Relaxed structures from a DFT study of interstitial Ag in Si3N4 (P31c)

They can include metastable forms and reference structures, such as a clean host or a free molecule. Learned potentials proposed many of the starting structures, and made any amorphous part.

A periodic cell (AgN48Si36, charge +1), relaxed in r2SCAN:
85
Lattice="3.8763 -6.7139 5.6197 -7.7525 0 5.6197 -3.8763 -6.7139 -5.6197" pbc="T T T"
N -3.884 -6.711 -3.98
N -2.679 -8.863 -2.603
N -6.331 -6.703 -2.592
N -2.623 -4.608 -2.599
N -1.706 -11.121 -1.277
N -5.035 -9.34 -1.282
N -8.781 -6.406 -1.282
N -1.026 -6.395 -1.277
N -5.56 -4.404 -1.281
N -1.163 -2.615 -1.281
Si -3.571 -8.416 -1.171
N -3.877 -6.717 -1.169
Si -5.507 -6.136 -1.175
Si -2.568 -5.588 -1.167
Si -1.374 -10.003 0.008
Si -6.183 -9.612 -0.016
Si -7.972 -7.265 -0.015
Si -0.224 -7.243 0.008
Si -5.226 -3.277 -0.004
Si -2.307 -2.888 -0.003
N -2.633 -8.829 0.211
N -6.332 -6.739 0.211
N -2.669 -4.576 0.216
N -1.149 -10.796 1.535
N -5.582 -9.027 1.539
N -8.778 -7.035 1.54
N -1.025 -7.041 1.535
N -5.039 -4.101 1.527
N -1.687 -2.315 1.528
Si 0.314 -11.727 1.64
Si -10.338 -7.839 1.627
Si -2.562 -7.842 1.641
Si -5.496 -7.274 1.627
N -3.87 -6.714 1.639
Si -3.564 -5.009 1.638
Si -1.638 -0.583 1.639
N -3.858 -11.205 2.48
N -7.753 -4.453 2.48
N -0.024 -4.49 2.48
Si -4.093 -12.89 2.802
Si -2.296 -10.541 2.813
Si -5.187 -10.172 2.806
Si -0.23 -6.175 2.812
Si -7.984 -6.121 2.806
Si 1.535 -3.855 2.806
Si -6.177 -3.814 2.802
Si -9.111 -3.433 2.813
Si -1.366 -3.444 2.802
N -6.495 -11.318 3.017
Ag -7.754 -8.955 2.963
N -2.681 -8.858 3.021
N -6.338 -6.682 3.017
N 1.42 -6.683 3.022
N -2.641 -4.599 3.027
N -6.54 -2.132 3.028
N -5.027 -9.347 4.343
N -1.035 -6.416 4.339
N -5.573 -4.402 4.337
Si -5.504 -6.132 4.45
Si -2.562 -5.597 4.444
Si -7.443 -1.702 4.444
Si -6.437 -12.314 4.45
Si -3.558 -8.416 4.453
N -3.88 -6.717 4.451
Si 2.241 -6.145 4.454
N -7.755 -8.955 5.272
N -0.002 -8.954 5.302
N -3.878 -2.24 5.302
Si -6.161 -9.618 5.627
Si -0.227 -7.27 5.617
Si -5.233 -3.273 5.604
N -6.548 -11.294 5.83
N -2.63 -8.833 5.836
N -6.332 -6.739 5.831
N 1.416 -6.739 5.836
N -2.67 -4.581 5.831
N -6.509 -2.116 5.83
N -1.033 -7.019 7.148
N -5.587 -9.026 7.155
Si -3.553 -5.036 7.247
N -5.029 -4.086 7.159
Si -2.558 -7.842 7.258
Si -5.512 -7.294 7.261
N -3.881 -6.724 7.26
N -3.879 -6.714 10.071

A periodic cell (AgN48Si36, charge -1), relaxed in r2SCAN:
85
Lattice="3.8763 -6.7139 5.6197 -7.7525 0 5.6197 -3.8763 -6.7139 -5.6197" pbc="T T T"
N -3.876 -6.733 -3.96
N -2.665 -8.87 -2.578
N -6.329 -6.706 -2.57
N -2.604 -4.621 -2.599
N -8.98 -6.658 -1.418
N -1.702 -11.128 -1.27
N -5.01 -9.356 -1.26
N -5.365 -4.417 -1.329
Si -3.547 -8.432 -1.151
N -3.823 -6.734 -1.172
N -1.007 -6.43 -1.238
Si -5.46 -6.165 -1.154
Si -2.537 -5.604 -1.162
N -1.172 -2.604 -1.249
Si -1.34 -10.01 0.006
Si -6.187 -9.514 0.023
Si -0.199 -7.281 0.023
Si -7.926 -7.04 0.012
Si -5.206 -3.302 0.009
Si -2.3 -2.895 0.025
N -2.613 -8.846 0.235
N -6.125 -6.982 0.187
N -2.647 -4.589 0.229
Ag -7.705 -4.542 0.151
N -1.158 -10.828 1.536
Si 0.312 -11.75 1.649
N -5.518 -9.075 1.586
N -8.769 -7.052 1.601
N -0.999 -7.048 1.555
N -5.008 -4.099 1.565
N -1.688 -2.321 1.555
Si -10.296 -7.85 1.658
Si -2.524 -7.864 1.661
Si -5.431 -7.355 1.683
N -3.817 -6.731 1.694
Si -3.534 -5.028 1.658
Si -1.632 -0.588 1.661
N 0.009 -4.487 2.493
N -3.862 -11.226 2.57
N -7.732 -4.488 2.681
Si -4.119 -12.927 2.844
Si -2.274 -10.57 2.833
Si -5.217 -10.187 2.846
Si -0.214 -6.167 2.82
Si 1.578 -3.831 2.813
Si -1.332 -3.443 2.83
Si -7.952 -6.198 2.855
Si -6.146 -3.83 2.863
Si -9.094 -3.444 2.861
N -6.521 -11.31 3.04
N -2.644 -8.877 3.049
N -6.285 -6.686 3.034
N 1.42 -6.708 3.035
N -2.607 -4.601 3.036
N -6.574 -2.16 3.02
N -5.054 -9.275 4.34
Si -6.479 -12.363 4.419
N -1.016 -6.4 4.355
N -5.5 -4.387 4.377
Si -3.547 -8.397 4.451
N -3.848 -6.7 4.479
Si -5.479 -6.123 4.473
Si 2.223 -6.146 4.467
Si -2.542 -5.562 4.476
Si -7.431 -1.706 4.469
N -7.744 -8.965 5.327
N 0.009 -8.957 5.332
N -3.876 -2.148 5.36
Si -6.177 -9.633 5.631
Si -0.218 -7.272 5.626
Si -5.183 -3.219 5.641
N -6.618 -11.32 5.802
N -2.608 -8.82 5.833
N -2.673 -4.533 5.84
N -6.309 -6.744 5.85
N 1.416 -6.737 5.859
N -6.526 -2.133 5.861
N -1.023 -7.021 7.138
N -5.555 -9.052 7.172
N -5.027 -4.086 7.165
Si -2.544 -7.835 7.283
Si -5.491 -7.305 7.276
N -3.864 -6.711 7.275
Si -3.555 -4.995 7.258
N -3.928 -6.737 10.086

A periodic cell (AgN48Si36, charge -3), relaxed in r2SCAN:
85
Lattice="3.8763 -6.7139 5.6197 -7.7525 0 5.6197 -3.8763 -6.7139 -5.6197" pbc="T T T"
N -3.857 -6.735 -3.979
N -3.235 -8.849 -2.58
N -6.374 -6.619 -2.624
N -2.64 -4.609 -2.606
N -1.715 -11.104 -1.282
N -1.032 -6.412 -1.286
N -5.59 -4.362 -1.294
N -1.168 -2.633 -1.293
N -5.167 -9.332 -1.203
N -8.752 -6.477 -1.228
Si -5.561 -6.087 -1.193
Si -2.582 -5.591 -1.173
Si -3.742 -8.39 -1.05
N -3.937 -6.659 -1.1
Si -1.381 -9.999 0.002
Si -0.229 -7.274 0.006
Si -5.209 -3.26 -0.023
Si -2.3 -2.865 -0.004
Si -6.195 -9.62 0.117
Si -7.966 -7.272 0.054
N -2.603 -8.773 0.193
N -6.348 -6.67 0.218
N -2.647 -4.55 0.197
N -5.213 -8.9 1.372
N -1.188 -10.821 1.536
N -1.017 -6.989 1.53
N -8.835 -6.889 1.515
N -4.999 -4.059 1.523
N -1.736 -2.28 1.52
Si 0.297 -11.766 1.623
Si -2.554 -7.805 1.643
Si -5.428 -7.228 1.587
Si -1.624 -0.545 1.643
Si -10.241 -8.002 1.737
N -3.818 -6.623 1.665
Si -3.491 -4.942 1.662
N -3.964 -11.107 2.518
N -7.74 -4.457 2.509
N 0.072 -4.455 2.473
Si 1.687 -3.643 2.723
Si -4.208 -12.789 2.811
Si -2.375 -10.523 2.79
Si -5.504 -10.056 2.799
Ag -7.806 -9.156 2.754
Si -7.96 -6.146 2.797
Si -0.185 -6.113 2.789
Si -6.151 -3.822 2.81
Si -9.116 -3.448 2.805
Si -1.19 -3.323 2.828
N -6.347 -11.712 2.963
N -2.641 -8.815 3.027
N 1.429 -6.726 3.015
N -6.289 -6.646 2.986
N -2.542 -4.546 3.015
N -6.517 -2.148 3.037
N -0.997 -6.39 4.324
N -5.536 -4.396 4.32
N -4.998 -9.346 4.397
Si -3.555 -8.415 4.449
N -3.842 -6.696 4.444
Si -5.476 -6.123 4.447
Si 2.239 -6.119 4.427
Si -2.518 -5.551 4.424
Si -6.417 -12.417 4.483
Si -7.445 -1.731 4.455
N 0.009 -8.94 5.261
N -7.764 -8.967 5.408
N -3.899 -2.261 5.443
Si -6.173 -9.623 5.622
Si -0.207 -7.252 5.606
Si -5.249 -3.34 5.704
N -6.567 -11.311 5.808
N -2.607 -8.838 5.829
N -6.328 -6.794 5.785
N 1.423 -6.72 5.821
N -6.542 -2.172 5.834
N -2.614 -4.612 5.855
N -5.139 -4.521 6.979
N -1.006 -7.053 7.137
N -5.582 -9.05 7.16
Si -5.5 -7.3 7.237
N -3.862 -6.823 7.236
Si -3.546 -5.11 7.241
Si -2.531 -7.87 7.26
N -3.903 -6.763 10.101

A periodic cell (AgN48Si36, charge -2, atomic moments summing to 0.5 μB), relaxed in r2SCAN:
85
Lattice="3.8763 -6.7139 5.6197 -7.7525 0 5.6197 -3.8763 -6.7139 -5.6197" pbc="T T T"
N -3.89 -6.705 -3.992
N -3.013 -8.796 -2.594
N -6.361 -6.647 -2.611
N -2.644 -4.603 -2.605
N -1.715 -11.116 -1.255
N -5.108 -9.322 -1.254
N -8.775 -6.455 -1.262
N -1.031 -6.409 -1.277
N -5.593 -4.377 -1.283
N -1.154 -2.641 -1.283
Si -5.55 -6.101 -1.178
Si -2.576 -5.587 -1.175
Si -3.673 -8.383 -1.106
N -3.924 -6.666 -1.117
Si -1.388 -9.999 0.02
Si -6.18 -9.618 0.036
Si -7.986 -7.276 0.023
Si -0.232 -7.262 0.022
Si -5.21 -3.269 -0.017
Si -2.297 -2.876 -0.005
N -2.621 -8.781 0.207
N -6.355 -6.705 0.217
N -2.652 -4.56 0.202
N -5.328 -8.965 1.412
N -1.201 -10.822 1.549
N -1.027 -6.964 1.539
N -8.857 -6.899 1.494
N -5.008 -4.075 1.523
N -1.711 -2.296 1.524
Si 0.288 -11.734 1.628
Si -5.453 -7.258 1.599
Si -3.518 -4.973 1.647
Si -1.641 -0.561 1.641
Si -10.322 -7.873 1.667
Si -2.548 -7.808 1.651
N -3.84 -6.66 1.655
N -3.948 -11.137 2.531
N -7.746 -4.472 2.501
N 0.086 -4.433 2.501
Si -4.156 -12.827 2.806
Si -2.365 -10.524 2.808
Si -5.409 -10.088 2.822
Si -7.973 -6.164 2.799
Si -0.18 -6.101 2.8
Si -6.164 -3.835 2.803
Si 1.74 -3.664 2.755
Si -9.107 -3.454 2.81
Si -1.246 -3.39 2.809
Ag -7.782 -9.065 2.85
N -6.431 -11.568 2.959
N -2.648 -8.822 3.032
N -6.297 -6.651 2.987
N 1.428 -6.724 3.022
N -2.564 -4.574 3.009
N -6.519 -2.155 3.036
N -1.001 -6.392 4.33
N -5.546 -4.4 4.316
N -5.007 -9.342 4.397
Si 2.24 -6.127 4.437
Si -2.525 -5.57 4.429
Si -6.436 -12.374 4.457
Si -3.553 -8.413 4.456
N -3.851 -6.7 4.451
Si -5.486 -6.126 4.451
Si -7.436 -1.728 4.451
N 0.009 -8.948 5.277
N -3.89 -2.263 5.392
N -7.771 -8.961 5.455
Si -6.179 -9.614 5.639
Si -0.213 -7.261 5.606
Si -5.24 -3.334 5.672
N -6.573 -11.303 5.81
N -2.604 -8.838 5.832
N -6.326 -6.798 5.794
N 1.419 -6.735 5.826
N -2.625 -4.599 5.841
N -6.518 -2.147 5.84
N -5.138 -4.487 6.97
N -1.012 -7.044 7.142
N -5.562 -9.05 7.165
Si -5.504 -7.307 7.249
N -3.862 -6.818 7.244
Si -3.566 -5.124 7.212
Si -2.531 -7.875 7.264
N -3.893 -6.754 10.088

A periodic cell (AgN48Si36, atomic moments summing to 0.6 μB), relaxed in r2SCAN:
85
Lattice="3.8763 -6.7139 5.6197 -7.7525 0 5.6197 -3.8763 -6.7139 -5.6197" pbc="T T T"
N -3.9 -6.709 -3.982
N -2.736 -8.849 -2.622
N -6.344 -6.695 -2.596
N -2.634 -4.601 -2.599
N -1.703 -11.12 -1.27
N -5.049 -9.334 -1.285
N -8.78 -6.422 -1.284
N -1.028 -6.398 -1.27
N -5.571 -4.402 -1.28
N -1.16 -2.625 -1.281
Si -3.585 -8.412 -1.17
N -3.885 -6.71 -1.166
Si -5.517 -6.135 -1.177
Si -2.568 -5.588 -1.171
Si -1.371 -10.003 0.021
Si -6.175 -9.606 -0.001
Si -7.981 -7.26 -0.001
Si -0.227 -7.244 0.021
Si -5.223 -3.276 -0.008
Si -2.309 -2.888 -0.009
N -2.625 -8.819 0.201
N -6.336 -6.737 0.213
N -2.672 -4.572 0.211
N -1.173 -10.823 1.54
N -5.454 -9.021 1.485
N -1.036 -7.006 1.54
N -8.847 -6.928 1.486
N -5.033 -4.091 1.524
N -1.699 -2.315 1.523
Si 0.307 -11.73 1.637
Si -10.341 -7.822 1.621
Si -2.561 -7.835 1.637
Si -5.481 -7.28 1.62
N -3.861 -6.701 1.638
Si -3.558 -5.002 1.641
Si -1.647 -0.582 1.64
N -3.883 -11.191 2.499
N -7.753 -4.482 2.498
N 0.001 -4.475 2.498
Si -4.11 -12.878 2.801
Si -2.315 -10.543 2.813
Si -5.236 -10.152 2.803
Si -7.976 -6.172 2.803
Si -0.222 -6.157 2.813
Si -6.179 -3.835 2.801
Si 1.577 -3.824 2.803
Si -9.099 -3.449 2.812
Si -1.346 -3.435 2.801
N -6.479 -11.376 2.997
Ag -7.755 -8.955 2.994
N -2.669 -8.852 3.021
N 1.42 -6.695 3.021
N -6.296 -6.64 2.998
N -2.627 -4.592 3.024
N -6.541 -2.147 3.025
N -5.029 -9.343 4.349
N -1.028 -6.408 4.34
N -5.56 -4.393 4.335
Si -6.434 -12.329 4.45
Si -3.557 -8.416 4.449
Si -5.493 -6.123 4.45
Si 2.242 -6.145 4.449
Si -2.556 -5.588 4.443
Si -7.439 -1.713 4.444
N -3.869 -6.714 4.454
N -0.002 -8.954 5.286
N -3.878 -2.24 5.338
N -7.756 -8.954 5.402
Si -6.163 -9.615 5.639
Si -0.227 -7.271 5.611
Si -5.232 -3.283 5.619
N -6.562 -11.293 5.821
N -2.626 -8.835 5.832
N -6.327 -6.751 5.821
N 1.414 -6.742 5.831
N -2.667 -4.578 5.832
N -6.508 -2.121 5.833
N -1.028 -7.029 7.143
N -5.087 -4.201 7.105
N -5.551 -9.034 7.159
Si -3.566 -5.047 7.239
Si -2.554 -7.851 7.26
Si -5.506 -7.298 7.256
N -3.874 -6.74 7.258
N -3.881 -6.726 10.073

A periodic cell (AgN48Si36, charge -5), relaxed in r2SCAN:
85
Lattice="3.8763 -6.7139 5.6197 -7.7525 0 5.6197 -3.8763 -6.7139 -5.6197" pbc="T T T"
N -3.944 -6.795 -3.917
N -2.641 -8.89 -2.602
N -6.35 -6.825 -2.566
N -2.591 -4.675 -2.627
N -9.145 -6.726 -1.422
N -5.133 -4.585 -1.419
N -1.755 -11.163 -1.278
N -4.975 -9.389 -1.281
N -0.998 -6.446 -1.264
N -1.194 -2.648 -1.265
N -3.811 -6.817 -1.151
Si -2.567 -5.649 -1.172
Si -3.485 -8.487 -1.139
Si -5.515 -6.246 -1.136
Si -7.906 -7.009 -0.062
Si -5.503 -3.368 -0.059
Si -1.16 -10.13 0.034
Si -6.166 -9.392 0.033
Si -0.163 -7.333 -0.016
Si -2.379 -2.931 -0.017
N -2.512 -8.894 0.211
N -6.038 -7.222 0.205
N -2.638 -4.638 0.221
N -0.975 -7.044 1.514
N -1.719 -2.373 1.513
N -1.28 -10.839 1.631
N -5.491 -9.142 1.63
Si -10.318 -7.853 1.639
Si -2.479 -7.895 1.626
N -8.786 -7.046 1.558
Si -3.561 -5.035 1.639
N -5.027 -4.11 1.559
Si -1.706 -0.645 1.625
Si -5.386 -7.434 1.749
N -3.787 -6.757 1.701
Si 0.146 -11.786 1.752
N 0.001 -4.493 2.449
N -7.754 -4.493 2.607
N -3.877 -11.209 2.734
Si -7.969 -6.191 2.816
Si -0.229 -6.172 2.807
Si 1.57 -3.852 2.808
Si -6.174 -3.83 2.815
Si -9.114 -3.456 2.817
Si -1.339 -3.454 2.806
Si -4.098 -12.912 3
Si -2.292 -10.549 2.999
Si -5.24 -10.164 2.998
N 1.39 -6.718 3.015
N -6.3 -6.646 2.99
N -2.622 -4.582 3.017
N -6.617 -2.158 2.99
N -6.597 -11.252 3.055
N -2.559 -8.829 3.056
N -5.107 -8.894 4.202
N -1.023 -6.353 4.34
Si -5.468 -6.137 4.445
N -5.56 -4.38 4.354
Si -7.469 -1.688 4.446
Si -6.505 -12.265 4.487
Si -3.48 -8.387 4.484
N -3.835 -6.628 4.468
Si 2.162 -6.191 4.48
Si -2.548 -5.513 4.481
N -0.082 -9.053 5.312
N -7.64 -8.997 5.313
N -3.908 -2.145 5.311
Ag -3.875 -11.215 5.493
Si -5.978 -9.819 5.56
Si -5.212 -3.214 5.604
Si -0.423 -7.384 5.653
N -7.095 -11.327 5.829
N -2.375 -8.357 5.824
N 1.323 -6.834 5.828
N -6.307 -6.707 5.839
N -2.681 -4.468 5.831
N -6.559 -2.135 5.841
N -5.056 -4.061 7.134
N -5.565 -9.038 7.176
N -0.978 -6.928 7.249
Si -3.566 -4.939 7.245
Si -5.501 -7.306 7.258
N -3.898 -6.639 7.321
Si -2.513 -7.687 7.368
N -3.982 -6.741 10.09

A periodic cell (AgN48Si36, charge -4, atomic moments summing to 0.5 μB), relaxed in r2SCAN:
85
Lattice="3.8763 -6.7139 5.6197 -7.7525 0 5.6197 -3.8763 -6.7139 -5.6197" pbc="T T T"
N -3.97 -6.693 -3.994
N -3.07 -8.784 -2.615
N -6.379 -6.661 -2.604
N -2.677 -4.602 -2.607
N -5.123 -9.321 -1.251
N -8.777 -6.474 -1.268
N -1.016 -6.406 -1.285
N -5.584 -4.376 -1.299
N -1.173 -2.667 -1.306
N -1.709 -11.126 -1.247
Si -5.55 -6.101 -1.178
Si -2.553 -5.602 -1.193
Si -3.686 -8.376 -1.115
N -3.924 -6.662 -1.129
Si -1.381 -9.992 0.007
Si -0.225 -7.247 0
Si -5.205 -3.289 -0.009
Si -2.302 -2.903 -0.018
Si -6.171 -9.608 0.065
Si -8.005 -7.234 0.099
N -2.626 -8.79 0.189
N -6.366 -6.66 0.21
N -2.65 -4.581 0.197
N -5.267 -8.985 1.413
N -9.091 -6.736 1.367
N -1.202 -10.802 1.543
N -1.028 -6.98 1.533
N -4.978 -4.067 1.519
N -1.731 -2.306 1.513
Si 0.282 -11.743 1.618
Si -10.382 -7.844 1.634
Si -2.59 -7.801 1.629
N -3.884 -6.692 1.646
Si -3.525 -5.019 1.644
Si -1.683 -0.57 1.64
Si -5.648 -7.264 1.712
N -3.946 -11.152 2.535
N -7.782 -4.56 2.479
N 0.119 -4.432 2.496
Ag -7.783 -8.861 2.714
Si -7.879 -6.375 2.723
Si -4.167 -12.845 2.815
Si -2.365 -10.521 2.801
Si -5.415 -10.096 2.805
Si -0.171 -6.1 2.78
Si -6.157 -4.056 2.841
Si 1.821 -3.614 2.755
Si -9.091 -3.512 2.784
Si -1.214 -3.384 2.802
N -6.433 -11.578 2.974
N -2.657 -8.821 3.024
N 1.435 -6.736 3.018
N -6.038 -6.171 3.018
N -2.541 -4.589 2.998
N -6.542 -2.263 3.018
N -0.977 -6.396 4.321
N -5.016 -9.331 4.38
Si 2.242 -6.135 4.436
Si -2.489 -5.563 4.43
N -5.5 -4.29 4.446
Si -7.437 -1.778 4.416
Si -6.434 -12.402 4.469
Si -3.549 -8.404 4.456
N -3.796 -6.688 4.516
Si -5.396 -5.994 4.568
N 0.009 -8.962 5.256
N -7.773 -8.948 5.429
N -3.878 -2.227 5.475
Si -6.193 -9.608 5.623
Si -0.222 -7.282 5.599
N -6.613 -11.286 5.782
N -2.602 -8.863 5.82
N -6.306 -6.801 5.799
N 1.398 -6.741 5.82
Si -5.241 -3.262 5.8
N -6.586 -2.157 5.845
N -2.585 -4.603 5.85
N -5.094 -4.538 6.995
N -1.015 -7.078 7.144
N -5.573 -9.07 7.158
Si -3.533 -5.161 7.214
Si -2.527 -7.953 7.288
Si -5.489 -7.329 7.252
N -3.836 -6.861 7.267
N -3.898 -6.783 10.079

A periodic cell (AgN48Si36, charge -1), relaxed in r2SCAN:
85
Lattice="3.8763 -6.7139 5.6197 -7.7525 0 5.6197 -3.8763 -6.7139 -5.6197" pbc="T T T"
N -3.92 -6.704 -3.987
N -2.785 -8.825 -2.638
N -6.358 -6.678 -2.604
N -2.648 -4.599 -2.598
N -1.698 -11.118 -1.255
N -5.057 -9.322 -1.292
N -8.784 -6.435 -1.284
N -1.027 -6.402 -1.255
N -5.585 -4.397 -1.278
N -1.157 -2.641 -1.278
Si -3.594 -8.403 -1.171
N -3.896 -6.701 -1.166
Si -5.529 -6.127 -1.181
Si -2.565 -5.591 -1.174
Si -1.367 -9.999 0.038
Si -6.164 -9.597 0.004
Si -7.988 -7.256 0.005
Si -0.225 -7.25 0.037
Si -5.223 -3.276 -0.01
Si -2.309 -2.888 -0.011
N -2.618 -8.804 0.193
N -6.34 -6.727 0.21
N -2.671 -4.569 0.205
N -5.361 -9.004 1.433
N -8.899 -6.87 1.443
N -1.205 -10.845 1.549
N -1.039 -6.969 1.548
N -5.024 -4.082 1.525
N -1.708 -2.311 1.522
Si 0.292 -11.728 1.638
Si -10.355 -7.807 1.608
Si -2.553 -7.825 1.636
Si -5.459 -7.276 1.605
N -3.844 -6.687 1.63
Si -3.549 -4.994 1.638
Si -1.661 -0.577 1.639
N -3.923 -11.165 2.522
N -7.755 -4.523 2.518
N 0.031 -4.458 2.516
Si -4.134 -12.853 2.802
Si -2.346 -10.539 2.815
Si -5.325 -10.115 2.806
Si -7.962 -6.255 2.805
Si -0.208 -6.137 2.815
Si -6.187 -3.863 2.801
Si 1.632 -3.781 2.805
Si -9.088 -3.474 2.813
Si -1.324 -3.429 2.799
N -6.471 -11.451 2.978
Ag -7.75 -8.957 2.972
N -2.659 -8.839 3.022
N 1.424 -6.709 3.021
N -6.238 -6.595 2.977
N -2.611 -4.589 3.018
N -6.546 -2.165 3.02
N -1.016 -6.394 4.344
N -5.544 -4.391 4.332
N -5.03 -9.342 4.369
Si -3.558 -8.418 4.447
Si -5.479 -6.119 4.45
Si 2.242 -6.143 4.445
Si -2.545 -5.581 4.442
Si -7.44 -1.728 4.441
Si -6.437 -12.345 4.45
N -3.854 -6.711 4.457
N -0.002 -8.953 5.283
N -3.877 -2.24 5.354
N -7.755 -8.955 5.531
Si -0.228 -7.269 5.611
Si -5.23 -3.293 5.624
Si -6.168 -9.616 5.656
N -6.58 -11.297 5.814
N -2.621 -8.837 5.827
N -6.317 -6.764 5.814
N 1.41 -6.742 5.826
N -2.661 -4.574 5.831
N -6.511 -2.13 5.832
N -1.027 -7.037 7.144
N -5.114 -4.271 7.065
N -5.519 -9.051 7.166
N -3.871 -6.76 7.25
Si -3.574 -5.067 7.228
Si -2.552 -7.864 7.259
Si -5.501 -7.312 7.256
N -3.886 -6.743 10.076

A periodic cell (AgN48Si36, charge -2, atomic moments summing to 0.4 μB), relaxed in r2SCAN:
85
Lattice="3.8763 -6.7139 5.6197 -7.7525 0 5.6197 -3.8763 -6.7139 -5.6197" pbc="T T T"
N -3.891 -6.68 -3.986
N -3.375 -9.014 -2.681
N -6.328 -6.665 -2.605
N -2.627 -4.566 -2.601
N -8.784 -6.385 -1.328
N -5.59 -4.376 -1.274
N -1.151 -2.591 -1.254
N -1.737 -11.117 -1.249
N -5.162 -9.323 -1.161
N -0.949 -6.285 -1.23
Si -5.516 -6.11 -1.179
Si -2.556 -5.61 -1.206
Si -3.708 -8.408 -1.124
N -3.904 -6.687 -1.123
Si -1.377 -9.981 0.001
Si -7.994 -7.188 -0.003
Si -0.208 -7.208 0.027
Si -5.221 -3.264 0.005
Si -2.316 -2.882 0.005
Si -6.261 -9.596 0.068
N -2.643 -8.795 0.189
N -6.321 -6.718 0.202
N -2.689 -4.57 0.182
N -8.806 -6.667 1.386
N -1.161 -10.771 1.544
N -1.024 -7.039 1.55
N -5.011 -4.059 1.548
N -1.77 -2.297 1.524
Si 0.315 -11.731 1.631
N -5.582 -8.992 1.579
Si -2.564 -7.816 1.632
Si -5.499 -7.243 1.633
Si -1.606 -0.575 1.63
N -3.865 -6.68 1.656
Si -3.508 -4.966 1.657
Si -10.203 -7.806 1.904
N -3.882 -11.171 2.483
N 0.039 -4.554 2.47
N -7.72 -4.386 2.527
Si -4.089 -12.867 2.783
Si -2.31 -10.517 2.809
Si -5.234 -10.149 2.821
Si -0.21 -6.178 2.821
Si -7.985 -6.072 2.777
Si -6.15 -3.773 2.836
Si 1.601 -3.725 2.784
Si -9.097 -3.408 2.84
Si -1.144 -3.32 2.823
N -6.524 -11.313 3.002
Ag -8.078 -8.852 2.975
N -2.688 -8.829 3.024
N -6.323 -6.632 3.016
N -2.556 -4.555 3.012
N 1.423 -6.75 3.051
N -6.504 -2.095 3.079
N -1.033 -6.409 4.348
Si -6.443 -12.296 4.447
N -5.04 -9.324 4.357
Si -2.539 -5.539 4.424
N -5.55 -4.362 4.351
Si -3.565 -8.385 4.46
N -3.867 -6.68 4.457
Si -5.498 -6.09 4.466
Si 2.233 -6.128 4.456
Si -7.416 -1.679 4.53
N -0.012 -8.944 5.269
N -7.752 -8.921 5.38
N -3.933 -2.199 5.416
Si -0.218 -7.263 5.609
Si -6.174 -9.588 5.652
Si -5.282 -3.257 5.686
N -6.576 -11.256 5.808
N -2.636 -8.827 5.846
N -6.301 -6.764 5.831
N 1.408 -6.724 5.838
N -2.673 -4.58 5.854
N -6.51 -2.067 5.926
N -5.136 -4.347 7.039
N -1.02 -7.02 7.139
N -5.55 -9.019 7.167
Si -3.594 -5.06 7.233
Si -2.54 -7.846 7.285
Si -5.494 -7.286 7.278
N -3.856 -6.754 7.281
N -3.881 -6.693 10.078

A periodic cell (AgN48Si36, charge -3), relaxed in r2SCAN:
85
Lattice="3.8763 -6.7139 5.6197 -7.7525 0 5.6197 -3.8763 -6.7139 -5.6197" pbc="T T T"
N -4.162 -6.79 -4.101
Si -2.772 -7.801 -3.92
Si -3.348 -5.233 -3.93
N -2.915 -8.945 -2.64
N -6.402 -6.737 -2.604
N -2.773 -4.362 -2.476
N -1.714 -11.126 -1.285
N -5.076 -9.362 -1.269
N -3.816 -6.727 -1.26
N -8.773 -6.393 -1.255
Si -5.441 -6.175 -1.262
Si -2.476 -5.604 -1.27
N -5.6 -4.441 -1.297
N -1.157 -2.591 -1.263
Si -3.603 -8.438 -1.163
N -0.929 -6.313 -1.233
Si -1.323 -10.041 0.044
Si -6.207 -9.567 0.01
Si -0.209 -7.218 -0.025
Si -5.255 -3.323 -0.02
Si -2.351 -2.939 -0.049
N -6.109 -6.86 0.1
N -2.622 -8.864 0.192
Si -7.853 -7.099 0.187
N -2.682 -4.612 0.191
N -1.124 -10.871 1.533
N -5.449 -9.043 1.506
N -0.996 -7.076 1.539
N -5.045 -4.107 1.519
N -1.822 -2.364 1.515
Si -2.526 -7.873 1.616
Si -5.427 -7.278 1.612
N -3.794 -6.731 1.618
Si -3.556 -5.023 1.609
Si -1.814 -0.629 1.594
N -9.738 -6.371 2.007
N -3.873 -11.215 2.482
Si -8.062 -6.362 2.459
N -7.802 -4.498 2.464
N -0.049 -4.53 2.482
Si -4.138 -12.895 2.832
Si -2.273 -10.576 2.766
Si -5.204 -10.171 2.79
Ag -7.914 -8.804 2.849
Si -0.239 -6.203 2.8
Si -6.239 -3.9 2.802
Si 1.521 -3.857 2.792
Si -9.117 -3.446 2.827
Si -1.369 -3.439 2.8
N -6.196 -6.518 2.923
N -6.508 -11.325 2.99
N -2.669 -8.878 3.013
N 1.417 -6.699 3.008
N -2.658 -4.598 3.017
N -6.559 -2.163 3.027
N -5.041 -9.347 4.333
N -1.08 -6.433 4.314
Si -3.571 -8.419 4.429
Si -5.514 -6.087 4.413
Si -2.59 -5.582 4.429
N -5.571 -4.348 4.368
Si -6.422 -12.31 4.45
N -3.88 -6.717 4.455
Si 2.228 -6.152 4.452
Si -7.435 -1.694 4.459
N -0.051 -8.982 5.266
N -7.75 -8.946 5.373
N -3.882 -2.168 5.362
Si -6.181 -9.614 5.64
Si -0.303 -7.306 5.584
Si -5.23 -3.204 5.643
N -6.585 -11.27 5.785
N -2.646 -8.848 5.819
N 1.305 -6.754 5.775
N -6.299 -6.749 5.804
N -2.693 -4.567 5.819
N -6.524 -2.076 5.864
N -5.54 -9.02 7.146
N -1.061 -7.044 7.143
N -5.102 -4.192 7.114
Si -5.507 -7.3 7.235
Si -3.581 -5.037 7.232
Si -2.58 -7.878 7.265
N -3.874 -6.733 7.252
N -3.884 -6.705 10.035
